Relaxed structures: TaVO5

Hydrostatic pressure was applied to TaVO5. The atoms and the lattice relaxed at each pressure.

TaVO5 (Pm), at 5 GPa, relaxed in PBE (GPAW):
{"group": "Pm", "cell": {"a": 3.778, "b": 3.623, "c": 6.295, "beta": 97.24}, "sites": [["O", "1a", 0.233, 0, 0.8888], ["O", "1a", 0.4194, 0, 0.4991], ["O", "1a", 0.7775, 0, 0.1376], ["O", "1b", 0.2752, 0.5, 0.2067], ["O", "1b", 0.7725, 0.5, 0.7265], ["Ta", "1a", 0.7034, 0, 0.8083], ["V", "1a", 0.319, 0, 0.2331]]}

TaVO5 (Pm), at 10 GPa, relaxed in PBE (GPAW):
{"group": "Pm", "cell": {"a": 3.722, "b": 3.567, "c": 6.123, "beta": 93.53}, "sites": [["O", "1a", 0.2471, 0, 0.8966], ["O", "1a", 0.413, 0, 0.5073], ["O", "1a", 0.763, 0, 0.1357], ["O", "1b", 0.2366, 0.5, 0.2176], ["O", "1b", 0.8153, 0.5, 0.7065], ["Ta", "1a", 0.7252, 0, 0.7989], ["V", "1a", 0.2999, 0, 0.2374]]}

TaVO5 (Pm), at 15 GPa, relaxed in PBE (GPAW):
{"group": "Pm", "cell": {"a": 3.681, "b": 3.524, "c": 6.012, "beta": 91.15}, "sites": [["O", "1a", 0.2547, 0, 0.901], ["O", "1a", 0.4136, 0, 0.5113], ["O", "1a", 0.7548, 0, 0.1339], ["O", "1b", 0.2091, 0.5, 0.2277], ["O", "1b", 0.8411, 0.5, 0.693], ["Ta", "1a", 0.7399, 0, 0.7925], ["V", "1a", 0.2869, 0, 0.2405]]}

TaVO5 (Pm), at 20 GPa, relaxed in PBE (GPAW):
{"group": "Pm", "cell": {"a": 3.652, "b": 3.484, "c": 5.937, "beta": 90.59}, "sites": [["O", "1a", 0.2599, 0, 0.0965], ["O", "1a", 0.4174, 0, 0.4867], ["O", "1a", 0.7488, 0, 0.868], ["O", "1b", 0.1846, 0.5, 0.7635], ["O", "1b", 0.8601, 0.5, 0.3164], ["Ta", "1a", 0.7505, 0, 0.2117], ["V", "1a", 0.2788, 0, 0.7572]]}
